Hexagonal CaMgAl from first principles

The starting structure is a calculated one from the Alexandria database (agm002160157).

We optimised the atoms and lattice with plane-wave r2SCAN in our DFT code, keeping the symmetry. For comparison we relaxed it with PBEsol (our DFT code).

Computing times, on virtual CPUs of a shared Intel Xeon server
Method | k-points | One run
r2SCAN (our DFT code) | 4×4×7 | 54 s on 1 CPU
PBEsol (our DFT code) | 4×4×7 | 21 s on 1 CPU
TM (VASP) | 4×4×7 | not given
rSCAN (GPAW) | 4×4×7 | not given
HSE06 (our DFT code) | 4×4×7 | 3.2 min on 2 CPUs
HSEsol (our DFT code) | 4×4×7 | 2.7 min on 2 CPUs
One run is the wall time to compute the 9-atom cell from scratch, at fixed geometry with those k-points, plus any analysis of its bands, orbitals and charges, which differs between methods.

The resistivity is only the part that phonons cause in a perfect, ordered crystal, by the Boltzmann equation with harmonic phonons and no thermal expansion. In tests, half of 74 compounds measured 1.1 to 2 times r2SCAN's value, or 1.2 to 2.1 times PBEsol's, in part from their defects. A quarter measured more, carbides often several times as much, and a few about a third less than was computed. The mean over directions is the inverse of the mean conductivity, and is near a polycrystal's value.

The crystal is hexagonal (P-62m). Its primitive cell in JSON:
{"lattice_angstrom": [[7.9375, 0.0, 0.0], [-3.9688, 6.8741, 0.0], [0.0, 0.0, 4.2414]], "species": ["Mg", "Mg", "Mg", "Al", "Al", "Al", "Ca", "Ca", "Ca"], "fractional": [[0.752, 0.0, 0.5], [0.248, 0.248, 0.5], [0.0, 0.752, 0.5], [0.0, 0.0, 0.0], [0.3333, 0.6667, 0.5], [0.6667, 0.3333, 0.5], [0.4115, 0.0, 0.0], [0.5885, 0.5885, 0.0], [0.0, 0.4115, 0.0]]}

Formation energy (eV/atom): r2SCAN gives −0.181, PBEsol gives −0.167
Volume per atom (Å³): r2SCAN gives 25.71, PBEsol gives 25.04
Resistivity from phonons at 300 K (mean over directions), in μΩ cm: r2SCAN gives 27.4, PBEsol gives 29.2

It has no band gap in r2SCAN, and the states at the Fermi level are mainly Al p. It has none in HSE06 or HSEsol either.

At 0 K, r2SCAN finds no imaginary vibration in a supercell of 108 atoms.